Relaxed structures: C6H6In2F2O4

Hydrostatic pressure was applied to C6H6In2F2O4. The atoms and the lattice relaxed at each pressure.

C6H6In2F2O4 (P-1), relaxed in r2SCAN+D3(BJ) (our DFT code):
{"group": "P-1", "cell": {"a": 5.216, "b": 5.253, "c": 8.106, "alpha": 100.03, "beta": 92.02, "gamma": 101.81}, "sites": [["C", "2i", 0.2951, 0.621, 0.9616], ["C", "2i", 0.3508, 0.4046, 0.8564], ["C", "2i", 0.4485, 0.7208, 0.1127], ["F", "2i", 0.1934, 0.3074, 0.711], ["H", "2i", 0.1325, 0.7027, 0.9235], ["H", "2i", 0.1374, 0.7763, 0.5735], ["H", "2i", 0.2116, 0.4309, 0.3902], ["In", "2i", 0.3675, 0.0045, 0.3169], ["O", "2i", 0.1225, 0.2579, 0.327], ["O", "2i", 0.3063, 0.783, 0.5165]]}

C6H6In2F2O4 (P-1), relaxed in r2SCAN+D3(BJ)-ATM (our DFT code):
{"group": "P-1", "cell": {"a": 5.216, "b": 5.257, "c": 8.22, "alpha": 100.82, "beta": 92.3, "gamma": 101.89}, "sites": [["C", "2i", 0.296, 0.622, 0.9625], ["C", "2i", 0.3536, 0.4079, 0.8557], ["C", "2i", 0.4465, 0.7184, 0.1144], ["F", "2i", 0.199, 0.3139, 0.7094], ["H", "2i", 0.1345, 0.7049, 0.9251], ["H", "2i", 0.1379, 0.7779, 0.5722], ["H", "2i", 0.2102, 0.429, 0.3911], ["In", "2i", 0.3653, 0.001, 0.3189], ["O", "2i", 0.1204, 0.2543, 0.3285], ["O", "2i", 0.3059, 0.7835, 0.5156]]}

C6H6In2F2O4 (P-1), at 0.5 GPa, relaxed in r2SCAN+D3(BJ) (our DFT code):
{"group": "P-1", "cell": {"a": 5.203, "b": 5.233, "c": 7.934, "alpha": 98.9, "beta": 91.73, "gamma": 101.94}, "sites": [["C", "2i", 0.2935, 0.6193, 0.9595], ["C", "2i", 0.3472, 0.3999, 0.8569], ["C", "2i", 0.4507, 0.724, 0.1101], ["F", "2i", 0.1863, 0.2979, 0.7121], ["H", "2i", 0.1294, 0.6994, 0.92], ["H", "2i", 0.136, 0.7728, 0.5755], ["H", "2i", 0.2139, 0.4351, 0.3889], ["In", "2i", 0.3694, 0.0095, 0.3137], ["O", "2i", 0.1248, 0.2638, 0.3241], ["O", "2i", 0.3063, 0.7808, 0.5174]]}

C6H6In2F2O4 (P-1), at 0.5 GPa, relaxed in rVV10 (our DFT code):
{"group": "P-1", "cell": {"a": 5.26, "b": 5.278, "c": 7.982, "alpha": 99.05, "beta": 92.01, "gamma": 101.99}, "sites": [["C", "2i", 0.2926, 0.6165, 0.9585], ["C", "2i", 0.3472, 0.3969, 0.8571], ["C", "2i", 0.4502, 0.7237, 0.1088], ["F", "2i", 0.185, 0.291, 0.7106], ["H", "2i", 0.1282, 0.6945, 0.918], ["H", "2i", 0.1373, 0.7714, 0.5751], ["H", "2i", 0.2129, 0.4391, 0.3874], ["In", "2i", 0.3673, 0.0121, 0.3117], ["O", "2i", 0.1221, 0.2679, 0.32], ["O", "2i", 0.3055, 0.776, 0.5156]]}

C6H6In2F2O4 (P-1), at 0.5 GPa, relaxed in r2SCAN+D3(BJ)-ATM (our DFT code):
{"group": "P-1", "cell": {"a": 5.21, "b": 5.238, "c": 7.978, "alpha": 99.19, "beta": 91.8, "gamma": 101.88}, "sites": [["C", "2i", 0.294, 0.6197, 0.9601], ["C", "2i", 0.3481, 0.4009, 0.8569], ["C", "2i", 0.4501, 0.7233, 0.1108], ["F", "2i", 0.188, 0.3, 0.712], ["H", "2i", 0.1302, 0.7001, 0.9211], ["H", "2i", 0.1365, 0.7738, 0.575], ["H", "2i", 0.2133, 0.4342, 0.3893], ["In", "2i", 0.369, 0.0084, 0.3145], ["O", "2i", 0.1243, 0.2624, 0.3249], ["O", "2i", 0.3063, 0.7815, 0.5172]]}

C6H6In2F2O4 (P-1), at 0.5 GPa, relaxed in HSE06+D3 (VASP):
{"group": "P-1", "cell": {"a": 5.217, "b": 5.235, "c": 8.25, "alpha": 101.14, "beta": 92.1, "gamma": 101.23}, "sites": [["C", "2i", 0.2956, 0.6239, 0.9656], ["C", "2i", 0.3528, 0.4096, 0.8573], ["C", "2i", 0.4467, 0.7186, 0.1158], ["F", "2i", 0.1972, 0.3174, 0.7127], ["H", "2i", 0.1337, 0.7089, 0.9303], ["H", "2i", 0.1383, 0.7794, 0.5736], ["H", "2i", 0.2075, 0.4311, 0.3931], ["In", "2i", 0.3653, 0.0006, 0.3208], ["O", "2i", 0.1204, 0.2555, 0.3312], ["O", "2i", 0.3064, 0.7863, 0.5169]]}

C6H6In2F2O4 (P-1), at 1 GPa, relaxed in r2SCAN+D3(BJ) (our DFT code):
{"group": "P-1", "cell": {"a": 5.19, "b": 5.217, "c": 7.804, "alpha": 98.07, "beta": 91.47, "gamma": 102.06}, "sites": [["C", "2i", 0.2924, 0.6183, 0.9582], ["C", "2i", 0.3442, 0.3963, 0.8576], ["C", "2i", 0.4525, 0.7265, 0.1082], ["F", "2i", 0.1805, 0.2908, 0.7134], ["H", "2i", 0.1271, 0.6972, 0.9177], ["H", "2i", 0.1346, 0.7699, 0.5769], ["H", "2i", 0.2159, 0.4385, 0.388], ["In", "2i", 0.3711, 0.0135, 0.3112], ["O", "2i", 0.1268, 0.2683, 0.3221], ["O", "2i", 0.3061, 0.779, 0.518]]}

C6H6In2F2O4 (P-1), at 1 GPa, relaxed in rVV10 (our DFT code):
{"group": "P-1", "cell": {"a": 5.245, "b": 5.264, "c": 7.869, "alpha": 98.37, "beta": 91.81, "gamma": 102.15}, "sites": [["C", "2i", 0.2915, 0.6154, 0.9571], ["C", "2i", 0.3448, 0.3938, 0.8575], ["C", "2i", 0.4516, 0.7257, 0.1072], ["F", "2i", 0.1804, 0.2849, 0.7112], ["H", "2i", 0.126, 0.6923, 0.9157], ["H", "2i", 0.1359, 0.7689, 0.5764], ["H", "2i", 0.2148, 0.442, 0.3868], ["In", "2i", 0.3685, 0.0153, 0.3096], ["O", "2i", 0.1238, 0.2718, 0.3183], ["O", "2i", 0.3053, 0.7744, 0.516]]}

C6H6In2F2O4 (P-1), at 1 GPa, relaxed in r2SCAN+D3(BJ)-ATM (our DFT code):
{"group": "P-1", "cell": {"a": 5.195, "b": 5.22, "c": 7.843, "alpha": 98.32, "beta": 91.55, "gamma": 102.0}, "sites": [["C", "2i", 0.2928, 0.6186, 0.9586], ["C", "2i", 0.3451, 0.3974, 0.8574], ["C", "2i", 0.452, 0.7258, 0.1088], ["F", "2i", 0.1823, 0.293, 0.713], ["H", "2i", 0.1278, 0.6979, 0.9185], ["H", "2i", 0.1351, 0.7707, 0.5765], ["H", "2i", 0.2153, 0.4377, 0.3883], ["In", "2i", 0.3707, 0.0124, 0.312], ["O", "2i", 0.1263, 0.2671, 0.3228], ["O", "2i", 0.3062, 0.7796, 0.5178]]}

C6H6In2F2O4 (P-1), at 2 GPa, relaxed in r2SCAN+D3(BJ) (our DFT code):
{"group": "P-1", "cell": {"a": 5.163, "b": 5.188, "c": 7.634, "alpha": 97.01, "beta": 91.16, "gamma": 102.3}, "sites": [["C", "2i", 0.2906, 0.617, 0.9564], ["C", "2i", 0.3403, 0.3919, 0.8583], ["C", "2i", 0.4548, 0.7296, 0.1057], ["F", "2i", 0.173, 0.2819, 0.7148], ["H", "2i", 0.1236, 0.6947, 0.9149], ["H", "2i", 0.1322, 0.7654, 0.5788], ["H", "2i", 0.2187, 0.4437, 0.3874], ["In", "2i", 0.373, 0.0187, 0.3079], ["O", "2i", 0.1291, 0.2746, 0.3199], ["O", "2i", 0.3058, 0.7758, 0.5186]]}

C6H6In2F2O4 (P-1), at 2 GPa, relaxed in rVV10 (our DFT code):
{"group": "P-1", "cell": {"a": 5.216, "b": 5.237, "c": 7.705, "alpha": 97.37, "beta": 91.5, "gamma": 102.4}, "sites": [["C", "2i", 0.2898, 0.6142, 0.9554], ["C", "2i", 0.3412, 0.3897, 0.8582], ["C", "2i", 0.4537, 0.7286, 0.1048], ["F", "2i", 0.1735, 0.2766, 0.7123], ["H", "2i", 0.1227, 0.6899, 0.9128], ["H", "2i", 0.1336, 0.7647, 0.5781], ["H", "2i", 0.2178, 0.4466, 0.3863], ["In", "2i", 0.3702, 0.0198, 0.3064], ["O", "2i", 0.1262, 0.2776, 0.3161], ["O", "2i", 0.305, 0.7716, 0.5166]]}

C6H6In2F2O4 (P-1), at 2 GPa, relaxed in r2SCAN+D3(BJ)-ATM (our DFT code):
{"group": "P-1", "cell": {"a": 5.169, "b": 5.192, "c": 7.658, "alpha": 97.17, "beta": 91.21, "gamma": 102.26}, "sites": [["C", "2i", 0.2909, 0.6171, 0.9566], ["C", "2i", 0.3411, 0.3925, 0.8582], ["C", "2i", 0.4544, 0.7292, 0.106], ["F", "2i", 0.1744, 0.2831, 0.7144], ["H", "2i", 0.1242, 0.6949, 0.9151], ["H", "2i", 0.1327, 0.766, 0.5785], ["H", "2i", 0.2183, 0.4431, 0.3875], ["In", "2i", 0.3727, 0.018, 0.3084], ["O", "2i", 0.1288, 0.2738, 0.3202], ["O", "2i", 0.3059, 0.7763, 0.5185]]}

C6H6In2F2O4 (P-1), at 2 GPa, relaxed in HSE06+D3 (VASP):
{"group": "P-1", "cell": {"a": 5.178, "b": 5.184, "c": 7.799, "alpha": 91.43, "beta": 98.23, "gamma": 101.57}, "sites": [["C", "2i", 0.2726, 0.548, 0.8909], ["C", "2i", 0.3807, 0.7085, 0.04], ["C", "2i", 0.3965, 0.3438, 0.8585], ["F", "2i", 0.291, 0.1792, 0.7152], ["H", "2i", 0.2299, 0.8653, 0.4212], ["H", "2i", 0.3007, 0.8746, 0.0795], ["H", "2i", 0.4425, 0.2128, 0.3899], ["In", "2i", 0.014, 0.3698, 0.3128], ["O", "2i", 0.2197, 0.6939, 0.4808], ["O", "2i", 0.2709, 0.1259, 0.3238]]}
